Relaxed structures: CdSnHg2Se4

Films of CdSnHg2Se4 were cut with (010) or (110) faces. Each has the bulk's composition, and bare surfaces. Indices refer to the conventional cell of the ordered crystal (Pmn21). The in-plane lattice was held at the bulk's, and all atoms relaxed.

CdSnHg2Se4 (Pmn21), relaxed in PBEsol:
{"group": "Pmn2_1", "cell": {"a": 8.73, "b": 7.512, "c": 7.431}, "sites": [["Cd", "2a", 0, 0.6788, 0.5048], ["Hg", "4b", 0.2488, 0.8377, 0.0001], ["Se", "2a", 0, 0.3404, 0.4124], ["Se", "2a", 0, 0.683, 0.862], ["Se", "4b", 0.2408, 0.8367, 0.3611], ["Sn", "2a", 0, 0.335, 0.0109]]}

CdSnHg2Se4 (Pmn21), relaxed in r2SCAN:
{"group": "Pmn2_1", "cell": {"a": 8.716, "b": 7.499, "c": 7.631}, "sites": [["Cd", "2a", 0, 0.6802, 0.5068], ["Hg", "4b", 0.2485, 0.84, 0.0004], ["Se", "2a", 0, 0.3397, 0.4191], ["Se", "2a", 0, 0.6808, 0.8584], ["Se", "4b", 0.2439, 0.8332, 0.3579], ["Sn", "2a", 0, 0.3369, 0.0114]]}

The (010) surface of CdSnHg2Se4 (Pmn21), 15.0 Å film, relaxed in HSE06:
32
Lattice="7.5501 0 0 0 8.7684 0 0 0 25.6263" pbc="T T F"
Sn 3.831 4.384 6.17
Se 6.621 0 6.438
Se 6.553 4.384 6.44
Cd 4.117 0 7.156
Se 2.887 2.264 7.701
Se 2.887 6.505 7.701
Hg 7.057 2.197 7.793
Hg 7.057 6.571 7.793
Hg 3.803 2.254 10.191
Hg 3.803 6.514 10.191
Se 6.555 2.268 10.373
Se 6.555 6.5 10.373
Se 3.271 0 11.519
Cd 0.137 4.384 11.535
Se 2.806 4.384 11.474
Sn 0.199 0 11.568
Cd 3.912 0 14.091
Sn 3.974 4.384 14.058
Se 7.046 4.384 14.107
Se 6.582 0 14.152
Se 2.78 2.116 15.253
Se 2.78 6.653 15.253
Hg 0.028 2.13 15.435
Hg 0.028 6.638 15.435
Hg 3.282 2.187 17.833
Hg 3.282 6.581 17.833
Se 6.662 2.12 17.925
Se 6.662 6.648 17.925
Cd 0.342 4.384 18.47
Se 2.778 0 19.187
Se 2.846 4.384 19.189
Sn 0.056 0 19.457

The (010) surface of CdSnHg2Se4 (Pmn21), 15.0 Å film, relaxed in PBEsol:
32
Lattice="7.4309 0 0 0 8.7298 0 0 0 25.6263" pbc="T T F"
Sn 3.736 4.365 6.285
Se 6.495 0 6.537
Se 6.435 4.365 6.543
Cd 4.043 0 7.324
Se 2.715 2.227 7.772
Hg 7.161 2.183 7.833
Se 2.715 6.503 7.772
Hg 7.161 6.547 7.833
Hg 3.756 2.268 10.22
Hg 3.756 6.462 10.22
Se 6.449 2.261 10.382
Se 6.449 6.469 10.382
Se 3.181 0 11.511
Se 2.733 4.365 11.487
Sn 0.192 0 11.576
Cd 0.082 4.365 11.56
Cd 3.798 0 14.066
Se 6.449 0 14.139
Sn 3.908 4.365 14.051
Se 6.896 4.365 14.115
Se 2.734 2.104 15.245
Se 2.734 6.626 15.245
Hg 0.041 2.097 15.406
Hg 0.041 6.633 15.406
Hg 3.446 2.182 17.793
Hg 3.446 6.548 17.793
Se 6.431 2.138 17.854
Se 6.431 6.592 17.854
Cd 0.328 4.365 18.303
Se 2.72 0 19.083
Se 2.779 4.365 19.089
Sn 0.02 0 19.342

The (010) surface of CdSnHg2Se4 (Pmn21), 15.0 Å film, relaxed in r2SCAN:
32
Lattice="7.6322 0 0 0 8.7173 0 0 0 25.6263" pbc="T T F"
Sn 3.894 4.359 6.165
Se 6.683 0 6.476
Se 6.618 4.359 6.483
Cd 4.176 0 7.205
Se 2.918 2.262 7.695
Se 2.918 6.455 7.695
Hg 7.059 2.182 7.878
Hg 7.059 6.535 7.878
Hg 3.834 2.247 10.176
Hg 3.834 6.471 10.176
Se 6.614 2.251 10.458
Se 6.614 6.467 10.458
Se 3.363 0 11.516
Cd 0.191 4.359 11.548
Se 2.854 4.359 11.515
Sn 0.249 0 11.571
Cd 4.007 0 14.078
Se 6.67 0 14.111
Sn 4.065 4.359 14.056
Se 7.179 4.359 14.111
Se 2.798 2.108 15.168
Se 2.798 6.609 15.168
Hg 0.018 2.112 15.451
Hg 0.018 6.605 15.451
Hg 3.243 2.177 17.748
Hg 3.243 6.541 17.748
Se 6.734 2.096 17.931
Se 6.734 6.621 17.931
Cd 0.359 4.359 18.421
Se 2.802 0 19.144
Se 2.866 4.359 19.15
Sn 0.078 0 19.461

The (110) surface of CdSnHg2Se4 (Pmn21), 11.4 Å film, relaxed in HSE06:
32
Lattice="11.5826 0 0 0 7.5501 0 0 0 23.4177" pbc="T T F"
Sn 1.779 7.47 6.296
Se 1.675 2.664 6.535
Se 10.909 6.615 7.023
Hg 11.363 4.115 7.507
Se 5.83 2.779 7.686
Cd 3.403 3.575 8.342
Hg 5.489 0.351 8.44
Se 3.274 6.445 8.438
Cd 9.951 0.185 9.235
Se 9.829 2.871 9.319
Hg 7.224 3.837 9.634
Se 7.483 6.572 9.608
Se 2.596 2.576 10.705
Hg 2.365 7.413 10.834
Sn 0.014 3.806 11.311
Se 11.396 6.864 11.284
Sn 6.516 0.031 12.106
Se 6.717 3.088 12.133
Hg 4.165 3.638 12.583
Se 3.935 6.351 12.712
Hg 10.889 0.062 13.784
Se 10.63 2.797 13.81
Se 8.284 6.646 14.099
Cd 8.161 3.96 14.182
Se 3.256 2.67 14.98
Hg 1.041 4.126 14.978
Cd 3.127 7.35 15.075
Se 0.7 6.554 15.732
Hg 6.75 0.34 15.911
Se 7.204 2.84 16.395
Se 4.856 6.439 16.883
Sn 4.751 3.695 17.122

The (110) surface of CdSnHg2Se4 (Pmn21), 11.4 Å film, relaxed in PBEsol:
32
Lattice="11.517 0 0 0 7.4309 0 0 0 23.4177" pbc="T T F"
Sn 1.763 7.346 6.365
Se 1.662 2.644 6.562
Se 10.823 6.536 7.089
Hg 11.33 4.063 7.643
Se 5.829 2.755 7.674
Cd 3.41 3.506 8.342
Hg 5.412 0.365 8.488
Se 3.253 6.294 8.481
Cd 9.921 0.244 9.282
Se 9.776 2.89 9.448
Hg 7.147 3.826 9.645
Se 7.461 6.514 9.619
Se 2.629 2.433 10.653
Hg 2.348 7.19 10.88
Se 11.299 6.699 11.302
Sn 0.114 3.756 11.361
Sn 6.38 0.04 12.057
Se 6.712 2.984 12.116
Hg 4.145 3.475 12.538
Se 3.864 6.149 12.765
Hg 10.864 0.111 13.773
Se 10.549 2.799 13.799
Se 8.234 6.605 13.97
Cd 8.09 3.96 14.136
Se 3.24 2.578 14.937
Hg 1.081 4.081 14.929
Cd 3.083 7.221 15.075
Se 0.664 6.47 15.744
Hg 6.68 0.347 15.774
Se 7.188 2.821 16.329
Se 4.831 6.359 16.856
Sn 4.73 3.631 17.052

The (110) surface of CdSnHg2Se4 (Pmn21), 11.4 Å film, relaxed in r2SCAN:
32
Lattice="11.4974 0 0 0 7.6322 0 0 0 23.4177" pbc="T T F"
Sn 1.757 7.57 6.34
Se 1.64 2.684 6.569
Se 10.808 6.714 7.078
Hg 11.323 4.226 7.587
Se 5.815 2.808 7.685
Cd 3.384 3.593 8.36
Se 3.255 6.459 8.444
Hg 5.403 0.398 8.486
Cd 9.875 0.276 9.274
Se 9.792 2.952 9.417
Hg 7.133 3.935 9.654
Se 7.42 6.677 9.659
Se 2.603 2.458 10.675
Hg 2.334 7.358 10.869
Sn 0.119 3.855 11.331
Se 11.257 6.914 11.288
Sn 6.364 0.039 12.087
Se 6.723 3.098 12.129
Hg 4.148 3.542 12.548
Se 3.879 6.274 12.743
Hg 10.847 0.119 13.764
Se 10.559 2.861 13.759
Se 8.188 6.768 14.001
Cd 8.105 4.092 14.144
Hg 1.08 4.214 14.932
Se 3.228 2.643 14.974
Cd 3.098 7.41 15.058
Se 0.667 6.624 15.732
Hg 6.656 0.41 15.83
Se 7.172 2.898 16.339
Se 4.842 6.5 16.849
Sn 4.725 3.754 17.078
